Relaxed structures: MgSiN2

One point defect at a time was put into MgSiN2: N vacancy (site 1 of 2); N vacancy (site 2 of 2); Mg vacancy. The perfect cell has 32 atoms. Its lattice was held, and the atoms relaxed.

A neutral N vacancy (site 1 of 2) in MgSiN2 (Pna21), 32-atom cell, spin-polarized, relaxed in PBE (VASP):
31
Lattice="-5.3088 0 -5.0272 5.3088 0 -5.0272 0 -6.4946 -5.0272" pbc="T T T"
N 0.371 -5.819 -13.35
Mg -0.483 -4.092 -12.603
N -3.211 -5.487 -10.549
N 2.092 -5.513 -10.455
N -0.569 -4.263 -10.484
Si -2.275 -4.06 -10.062
Si 3.036 -4.063 -10.054
Mg 0.455 -2.45 -10.118
Si 0.37 -5.692 -10.041
N 0.234 -5.892 -8.301
N 2.9 -3.883 -8.31
N -2.403 -3.814 -8.325
N 0.602 -2.236 -8.002
Mg 2.199 -5.754 -7.624
Mg -3.046 -5.668 -7.554
Mg -0.453 -4.015 -7.613
Si -3.135 -2.388 -7.571
Si -0.317 -0.767 -7.595
Si 2.294 -2.432 -7.54
N -2.914 -2.629 -5.819
N 2.408 -2.621 -5.794
N -0.259 -0.614 -5.823
N -0.578 -4.256 -5.497
Mg 0.441 -2.446 -5.086
Mg -2.204 -0.804 -5.08
Si 0.398 -5.663 -5.044
Mg 3.131 -0.837 -4.993
N -2.094 -0.997 -2.966
N 0.444 -2.305 -2.942
Si -0.407 -0.829 -2.499
N -0.26 -0.613 -0.754

A neutral N vacancy (site 2 of 2) in MgSiN2 (Pna21), 32-atom cell, spin-polarized, relaxed in PBE (VASP):
31
Lattice="-5.3088 0 -5.0272 5.3088 0 -5.0272 0 -6.4946 -5.0272" pbc="T T T"
N 0.289 -5.866 -13.358
Mg -0.435 -4.04 -12.637
N -3.269 -5.52 -10.579
N 2.086 -5.47 -10.513
N -0.543 -4.255 -10.545
Si 0.385 -5.676 -10.067
Si -2.253 -4.157 -10.062
Mg 0.431 -2.431 -10.093
Si 3.022 -4.042 -10.039
N 0.226 -5.863 -8.321
N 2.925 -3.878 -8.295
N 0.572 -2.252 -7.97
N -2.055 -1.007 -7.99
Mg 2.187 -5.702 -7.633
Mg -3.069 -5.641 -7.638
Mg -0.55 -4.016 -7.649
Si 2.281 -2.456 -7.518
Si -3.004 -2.432 -7.459
Si -0.354 -0.805 -7.54
N 2.412 -2.675 -5.761
N -0.239 -0.617 -5.797
N -2.93 -2.568 -5.697
N -0.601 -4.253 -5.502
Si 0.356 -5.684 -5.059
Mg 0.462 -2.463 -5.091
Mg 3.089 -0.817 -5.09
Mg -2.188 -0.768 -5.046
N 0.602 -2.235 -2.962
N -2.085 -1.017 -2.934
Si -0.378 -0.817 -2.511
N -0.283 -0.625 -0.772

A neutral Mg vacancy in MgSiN2 (Pna21), 32-atom cell, spin-polarized, relaxed in PBE (VASP):
31
Lattice="-5.3088 0 -5.0272 5.3088 0 -5.0272 0 -6.4946 -5.0272" pbc="T T T"
N 0.26 -5.869 -13.346
Mg -0.438 -4.043 -12.607
N -3.312 -5.323 -10.564
N 2.04 -5.461 -10.524
N -0.578 -4.236 -10.499
Si 0.338 -5.679 -10.053
Mg 0.502 -2.403 -10.087
Si -2.259 -4.052 -10.039
Si 3.031 -4.083 -10.04
N 0.261 -5.887 -8.312
N -2.369 -3.873 -8.312
N 2.919 -3.874 -8.309
N 0.58 -2.247 -7.993
N -2.059 -1.022 -8.037
N 3.236 -1.023 -7.751
Mg -3.097 -5.714 -7.644
Mg 2.228 -5.742 -7.556
Mg -0.435 -4.058 -7.59
Si -3.006 -2.43 -7.572
Si -0.371 -0.815 -7.551
Si 2.266 -2.456 -7.541
N -2.959 -2.739 -5.856
N 2.348 -2.657 -5.796
N -0.166 -0.62 -5.84
N -0.603 -4.262 -5.478
Mg 3.095 -0.789 -5.162
Mg 0.366 -2.433 -5.073
Si 0.368 -5.659 -5.022
N 0.59 -2.24 -2.967
Si -0.35 -0.818 -2.498
N -0.219 -0.609 -0.761
